In4Ga2Se3S3 (Cm)

The starting structure is that of InSe (C2/m), with 1/3 of the In replaced by Ga and 1/2 of the Se replaced by S in one ordered arrangement.

The geometry is from PBE+D3(BJ) (VASP, 450 eV cutoff) under symmetry constraints. Single-point runs followed with the hybrid HSE06@PBE (GPAW). Values from the machine-learned potential PET-OMat-S+D3(BJ) follow a separate relaxation.

Computing times, on virtual CPUs of a shared server
Method | k-points | One run
PBE+D3(BJ) (VASP) | 6×6×2 | not given
r2SCAN+D3(BJ) (GPAW) | 6×6×2 | 9.1 min on 4 CPUs
HSE06@PBE (GPAW) | 4×4×1 | 2.5 min on 4 CPUs
PET-OMat-S+D3(BJ) | n/a | under 1 s on 1 CPU
One run is the wall time to compute the 12-atom cell from scratch, at fixed geometry with those k-points, plus any analysis of its bands, orbitals and charges, which differs between methods.

The HSE06@PBE k-mesh misses a band edge, which was reached by a step of 0.46 eV along the PBE+D3(BJ) bands. The formation energy's elemental references include the S8 molecule.

The crystal is monoclinic, Cm (No. 8), with a = 11.164 Å, b = 3.921 Å, c = 14.042 Å, β = 110.5°. Its sites are S 2a (0.3432, 0, 0.0905), 2a (0.3389, 0, 0.8037), 2a (0.6568, 0, 0.8995); Ga 2a (0.8843, 0, 0.0030), 2a (0.1159, 0, 0.9873); Se 2a (0.6620, 0, 0.1913), 2a (0.3356, 0, 0.4484), 2a (0.6617, 0, 0.5597); In 2a (0.1075, 0, 0.2969), 2a (0.1131, 0, 0.6687), 2a (0.8902, 0, 0.3432), 2a (0.8908, 0, 0.7078).

Method | Band gap (eV) | Formation energy (eV/atom) | Volume per atom (Å³) | Bulk modulus (GPa)
PBE+D3(BJ) | 1.14 | −0.510 | 23.99 | n/a
HSE06@PBE | 1.81 | n/a | n/a | n/a
PET-OMat-S+D3(BJ) | n/a | −0.519 | 24.42 | 27

In PBE+D3(BJ) the gap is indirect; the valence edge is mainly Se p and S p.

At 0 K, PET-OMat-S+D3(BJ) finds no imaginary vibration in a supercell of 48 atoms.